Relaxed structures: ZrPd3

One point defect at a time was put into ZrPd3: Pd-on-Zr antisite; Pd vacancy (site 2 of 2); Zr-on-Pd antisite (site 2 of 2). The perfect cell has 32 atoms. Its lattice was held, and the atoms relaxed.

ZrPd3 (I4/mmm), relaxed in PBEsol (VASP):
{"group": "I4/mmm", "cell": {"a": 3.966, "c": 8.01}, "sites": [["Pd", "2b", 0, 0, 0.5], ["Pd", "4d", 0, 0.5, 0.25], ["Zr", "2a", 0, 0, 0]]}

A neutral Pd-on-Zr antisite in ZrPd3 (I4/mmm), 32-atom cell, relaxed in r2SCAN (VASP):
{"group": "P4/mmm", "cell": {"a": 8.001, "c": 8.075}, "sites": [["Pd", "1a", 0, 0, 0], ["Pd", "1b", 0, 0, 0.5], ["Pd", "1d", 0.5, 0.5, 0.5], ["Pd", "2e", 0, 0.5, 0.5], ["Pd", "4j", 0.2515, 0.2515, 0], ["Pd", "8s", 0, 0.2473, 0.2489], ["Pd", "8t", 0.2496, 0.5, 0.2519], ["Zr", "1c", 0.5, 0.5, 0], ["Zr", "2f", 0, 0.5, 0], ["Zr", "4k", 0.2491, 0.2491, 0.5]]}

A neutral Pd-on-Zr antisite in ZrPd3 (I4/mmm), 32-atom cell, relaxed in PBEsol (VASP):
{"group": "P4/mmm", "cell": {"a": 7.933, "c": 8.01}, "sites": [["Pd", "1a", 0, 0, 0], ["Pd", "1b", 0, 0, 0.5], ["Pd", "1d", 0.5, 0.5, 0.5], ["Pd", "2e", 0, 0.5, 0.5], ["Pd", "4j", 0.2511, 0.2511, 0], ["Pd", "8s", 0, 0.2469, 0.2485], ["Pd", "8t", 0.2496, 0.5, 0.2517], ["Zr", "1c", 0.5, 0.5, 0], ["Zr", "2f", 0, 0.5, 0], ["Zr", "4k", 0.2491, 0.2491, 0.5]]}

A neutral Pd vacancy (site 2 of 2) in ZrPd3 (I4/mmm), 32-atom cell, relaxed in r2SCAN (VASP):
{"group": "P-4m2", "cell": {"a": 8.001, "c": 8.075}, "sites": [["Pd", "1a", 0, 0, 0], ["Pd", "1c", 0.5, 0.5, 0.5], ["Pd", "1d", 0, 0, 0.5], ["Pd", "2g", 0, 0.5, 0.4958], ["Pd", "2g", 0, 0.5, 0.9965], ["Pd", "4h", 0.2523, 0.2523, 0], ["Pd", "4i", 0.2506, 0.2506, 0.5], ["Pd", "4j", 0, 0.2504, 0.2492], ["Pd", "4k", 0.2545, 0.5, 0.7535], ["Zr", "4j", 0, 0.2498, 0.7493], ["Zr", "4k", 0.2529, 0.5, 0.2466]]}

A neutral Pd vacancy (site 2 of 2) in ZrPd3 (I4/mmm), 32-atom cell, relaxed in PBEsol (VASP):
{"group": "P-4m2", "cell": {"a": 7.933, "c": 8.01}, "sites": [["Pd", "1a", 0, 0, 0], ["Pd", "1c", 0.5, 0.5, 0.5], ["Pd", "1d", 0, 0, 0.5], ["Pd", "2g", 0, 0.5, 0.4956], ["Pd", "2g", 0, 0.5, 0.997], ["Pd", "4h", 0.252, 0.252, 0], ["Pd", "4i", 0.2507, 0.2507, 0.5], ["Pd", "4j", 0, 0.2505, 0.2493], ["Pd", "4k", 0.2536, 0.5, 0.7531], ["Zr", "4j", 0, 0.2497, 0.7492], ["Zr", "4k", 0.2534, 0.5, 0.2462]]}

A neutral Zr-on-Pd antisite (site 2 of 2) in ZrPd3 (I4/mmm), 32-atom cell, relaxed in r2SCAN (VASP):
{"group": "P-4m2", "cell": {"a": 8.001, "c": 8.075}, "sites": [["Pd", "1a", 0, 0, 0], ["Pd", "1c", 0.5, 0.5, 0.5], ["Pd", "1d", 0, 0, 0.5], ["Pd", "2g", 0, 0.5, 0.5082], ["Pd", "2g", 0, 0.5, 0.9988], ["Pd", "4h", 0.2532, 0.2532, 0], ["Pd", "4i", 0.2476, 0.2476, 0.5], ["Pd", "4j", 0, 0.2458, 0.249], ["Pd", "4k", 0.2625, 0.5, 0.7498], ["Zr", "1b", 0.5, 0.5, 0], ["Zr", "4j", 0, 0.252, 0.7531], ["Zr", "4k", 0.2319, 0.5, 0.2675]]}

A neutral Zr-on-Pd antisite (site 2 of 2) in ZrPd3 (I4/mmm), 32-atom cell, relaxed in PBEsol (VASP):
{"group": "P-4m2", "cell": {"a": 7.933, "c": 8.01}, "sites": [["Pd", "1a", 0, 0, 0], ["Pd", "1c", 0.5, 0.5, 0.5], ["Pd", "1d", 0, 0, 0.5], ["Pd", "2g", 0, 0.5, 0.5069], ["Pd", "2g", 0, 0.5, 0.9992], ["Pd", "4h", 0.2527, 0.2527, 0], ["Pd", "4i", 0.2479, 0.2479, 0.5], ["Pd", "4j", 0, 0.2458, 0.2493], ["Pd", "4k", 0.2611, 0.5, 0.7497], ["Zr", "1b", 0.5, 0.5, 0], ["Zr", "4j", 0, 0.2518, 0.7527], ["Zr", "4k", 0.2327, 0.5, 0.2664]]}
